Relaxed structures: Cd2CuO3

Biaxial strain was applied to Cd2CuO3 in the (100) plane. Positive strain is tensile. The atoms and the rest of the lattice relaxed, so that the only stress is the imposed one.

Cd2CuO3 (Immm), -0.5% biaxial strain in the (100) plane, relaxed in PBEsol (VASP):
{"group": "Immm", "cell": {"a": 3.174, "b": 3.742, "c": 12.069}, "sites": [["Cd", "4j", 0, 0.5, 0.3479], ["Cu", "2d", 0, 0.5, 0], ["O", "2a", 0, 0, 0], ["O", "4j", 0, 0.5, 0.1602]]}

Cd2CuO3 (Immm), +0.5% biaxial strain in the (100) plane, relaxed in PBEsol (VASP):
{"group": "Immm", "cell": {"a": 3.147, "b": 3.78, "c": 12.191}, "sites": [["Cd", "4j", 0, 0.5, 0.3475], ["Cu", "2d", 0, 0.5, 0], ["O", "2a", 0, 0, 0], ["O", "4j", 0, 0.5, 0.1594]]}

Cd2CuO3 (Immm), +1% biaxial strain in the (100) plane, relaxed in PBEsol (VASP):
{"group": "Immm", "cell": {"a": 3.134, "b": 3.799, "c": 12.251}, "sites": [["Cd", "4j", 0, 0.5, 0.3474], ["Cu", "2d", 0, 0.5, 0], ["O", "2a", 0, 0, 0], ["O", "4j", 0, 0.5, 0.159]]}

Cd2CuO3 (Immm), +1% biaxial strain in the (100) plane, other dimensions held, relaxed in PBEsol (VASP):
{"group": "Immm", "cell": {"a": 3.16, "b": 3.799, "c": 12.251}, "sites": [["Cd", "4j", 0, 0.5, 0.3475], ["Cu", "2d", 0, 0.5, 0], ["O", "2a", 0, 0, 0], ["O", "4j", 0, 0.5, 0.159]]}
